Magnetic moments of Co6BGe4 (P63/mmc)

The starting structure is that of Rh6BSn4 (P63/mmc), with Rh replaced by Co, and Sn replaced by Ge.

VASP relaxed the atoms and the lattice in PBE, with PBE PAW potentials (B, Co, Ge_d), a 520 eV cutoff, Gaussian smearing of 0.1 eV and 6×6×2 k-points along the computed cell's own vectors. The spins are collinear and spin–orbit coupling is left out, so no moment has an orbital part. An atom's moment is the part within a sphere round it, so the atoms' moments needn't add up to the cell's.

Computing times, on virtual CPUs of a shared Intel Xeon server
Method | k-points | Work | Runs | Total CPU time
PBE (VASP) | 6×6×2 | 1 cell of 22 atoms, relaxed | 5 | 3.1 h
A total includes any relaxation, mostly from another method's geometry, and further runs for band edges, spin states, other properties or references, whose cells and meshes can differ.

The PBE formation energy is against the pure elements, each relaxed by the same method, and has no fitted corrections. In a test on known compounds, such values lay typically 0.05 eV per atom from measured enthalpies, and over 0.18 in one case of ten. It doesn't show whether the crystal is stable against other compounds.

Net spin moment of the 22-atom cell: PBE gives 0.00 μB
Formation energy: PBE gives −0.205 eV/atom
Volume: PBE gives 12.59 Å³ per atom

In PBE the state given has no atom with a moment of 0.1 μB or more, and no gap or one of under 0.1 eV. Its spins started with sizes of 2.5 μB on Co. The crystal was first relaxed from a start with parallel spins, and two other patterns of signs were then tried at that geometry. Both ended with much the same moments as the first. An order that wasn't tried may lie lower. The relaxation kept the symmetry of the atoms and their starting spins. Any distortions of under 0.02 Å were then averaged out.

The crystal is hexagonal, P63/mmc (No. 194), with a = 5.053 Å, c = 12.532 Å. These and the sites are of the conventional cell, and the computed one has 22 atoms.

Element | Site | Position | Spin moment in PBE (μB)
B | 2a | 0, 0, 0 | 0.00
Co | 12k | 0.3397, 0.1699, 0.0969 | 0.00
Ge | 2b | 0, 0, 1/4 | 0.00
Ge | 2d | 2/3, 1/3, 1/4 | 0.00
Ge | 4f | 1/3, 2/3, 0.0750 | 0.00